Relaxed structures: Cs3KAu2AsP

In Cs3KAu2AsP, every K atom was replaced by Na or Rb. Each began in the structure of Cs3KAu2AsP, and the atoms and the lattice relaxed within its symmetry.

Cs3KAu2AsP (Pm), relaxed in LDA (VASP):
{"group": "Pm", "cell": {"a": 6.319, "b": 6.235, "c": 6.679, "beta": 108.23}, "sites": [["As", "1a", 0.7673, 0, 0.4435], ["Au", "2c", 0.5234, 0.2507, 0.1823], ["Cs", "1a", 0.3446, 0, 0.6798], ["Cs", "1a", 0.9891, 0, 0.0113], ["Cs", "1b", 0.0714, 0.5, 0.356], ["K", "1b", 0.7158, 0.5, 0.6732], ["P", "1b", 0.3196, 0.5, 0.9279]]}

Cs3KAu2AsP (Pm), relaxed in OFR2 (VASP):
{"group": "Pm", "cell": {"a": 6.425, "b": 6.46, "c": 6.727, "beta": 108.55}, "sites": [["As", "1a", 0.2382, 0, 0.5625], ["Au", "2c", 0.4749, 0.2539, 0.817], ["Cs", "1a", 0.0075, 0, 0.9874], ["Cs", "1a", 0.6548, 0, 0.3207], ["Cs", "1b", 0.9315, 0.5, 0.6451], ["K", "1b", 0.2853, 0.5, 0.3254], ["P", "1b", 0.6783, 0.5, 0.0686]]}

Cs3NaAu2AsP (started in Pm), unstable to distortion according to a learned potential, relaxed in PBEsol (our DFT code) (doubtful: it relaxed to a cell whose proportions differ from the given one's by over 8%):
{"group": "Amm2", "cell": {"a": 7.175, "b": 5.572, "c": 14.32}, "sites": [["As", "2a", 0, 0, 0.4764], ["Au", "4c", 0.2634, 0, 0.3624], ["Cs", "2a", 0, 0, 0.1266], ["Cs", "2a", 0, 0, 0.81], ["Cs", "2b", 0.5, 0, 0.5751], ["Na", "2b", 0.5, 0, 0.8371], ["P", "2b", 0.5, 0, 0.2484]]}

Cs3RbAu2AsP (Pm), relaxed in PBEsol (our DFT code):
{"group": "Pm", "cell": {"a": 6.495, "b": 6.499, "c": 6.715, "beta": 108.97}, "sites": [["As", "1a", 0.2367, 0, 0.5712], ["Au", "2c", 0.4745, 0.2543, 0.8209], ["Cs", "1a", 0.6512, 0, 0.3243], ["Cs", "1a", 0.998, 0, 0.9884], ["Cs", "1b", 0.9367, 0.5, 0.6437], ["P", "1b", 0.6885, 0.5, 0.0626], ["Rb", "1b", 0.2851, 0.5, 0.3117]]}

Cs3RbAu2AsP (Pm), relaxed in LDA (VASP):
{"group": "Pm", "cell": {"a": 6.392, "b": 6.295, "c": 6.654, "beta": 108.54}, "sites": [["As", "1a", 0.7689, 0, 0.4352], ["Au", "2c", 0.5247, 0.2527, 0.1793], ["Cs", "1a", 0.3485, 0, 0.6752], ["Cs", "1a", 0.998, 0, 0.0101], ["Cs", "1b", 0.0662, 0.5, 0.3574], ["P", "1b", 0.3076, 0.5, 0.9326], ["Rb", "1b", 0.716, 0.5, 0.6872]]}

Cs3RbAu2AsP (Pm), relaxed in OFR2 (VASP):
{"group": "Pm", "cell": {"a": 6.501, "b": 6.528, "c": 6.704, "beta": 108.81}, "sites": [["As", "1a", 0.2365, 0, 0.5714], ["Au", "2c", 0.4741, 0.2551, 0.8203], ["Cs", "1a", 0.6505, 0, 0.3258], ["Cs", "1a", 0.9982, 0, 0.989], ["Cs", "1b", 0.9368, 0.5, 0.643], ["P", "1b", 0.6898, 0.5, 0.0628], ["Rb", "1b", 0.2853, 0.5, 0.311]]}

Cs3RbAu2AsP (Pm), held on the lattice of Cs3KAu2AsP, relaxed in r2SCAN (our DFT code):
{"group": "Pm", "cell": {"a": 6.477, "b": 6.626, "c": 6.843, "beta": 109.34}, "sites": [["As", "1a", 0.2445, 0, 0.5721], ["Au", "2c", 0.4746, 0.2555, 0.8205], ["Cs", "1a", 0.004, 0, 0.9861], ["Cs", "1a", 0.6537, 0, 0.3194], ["Cs", "1b", 0.9315, 0.5, 0.6458], ["P", "1b", 0.6824, 0.5, 0.0627], ["Rb", "1b", 0.2802, 0.5, 0.3166]]}

Cs3RbAu2AsP (Pm), held on the lattice of Cs3KAu2AsP, relaxed in PBEsol (our DFT code):
{"group": "Pm", "cell": {"a": 6.428, "b": 6.426, "c": 6.73, "beta": 108.6}, "sites": [["As", "1a", 0.7646, 0, 0.4312], ["Au", "2c", 0.5251, 0.2535, 0.1788], ["Cs", "1a", 0.3474, 0, 0.6763], ["Cs", "1a", 0.9979, 0, 0.0112], ["Cs", "1b", 0.0666, 0.5, 0.3563], ["P", "1b", 0.3109, 0.5, 0.9355], ["Rb", "1b", 0.7172, 0.5, 0.6882]]}

Cs3RbAu2AsP (Pm), held on the lattice of Cs3KAu2AsP, relaxed in LDA (VASP):
{"group": "Pm", "cell": {"a": 6.318, "b": 6.24, "c": 6.678, "beta": 108.28}, "sites": [["As", "1a", 0.7697, 0, 0.4368], ["Au", "2c", 0.5244, 0.2522, 0.179], ["Cs", "1a", 0.3479, 0, 0.6763], ["Cs", "1a", 0.9936, 0, 0.0094], ["Cs", "1b", 0.07, 0.5, 0.3578], ["P", "1b", 0.3069, 0.5, 0.9309], ["Rb", "1b", 0.718, 0.5, 0.6869]]}

Cs3RbAu2AsP (Pm), held on the lattice of Cs3KAu2AsP, relaxed in OFR2 (VASP):
{"group": "Pm", "cell": {"a": 6.42, "b": 6.464, "c": 6.729, "beta": 108.6}, "sites": [["As", "1a", 0.236, 0, 0.5689], ["Au", "2c", 0.4744, 0.2548, 0.8205], ["Cs", "1a", 0.0028, 0, 0.9892], ["Cs", "1a", 0.6518, 0, 0.3242], ["Cs", "1b", 0.9329, 0.5, 0.6431], ["P", "1b", 0.6905, 0.5, 0.0655], ["Rb", "1b", 0.2826, 0.5, 0.3117]]}
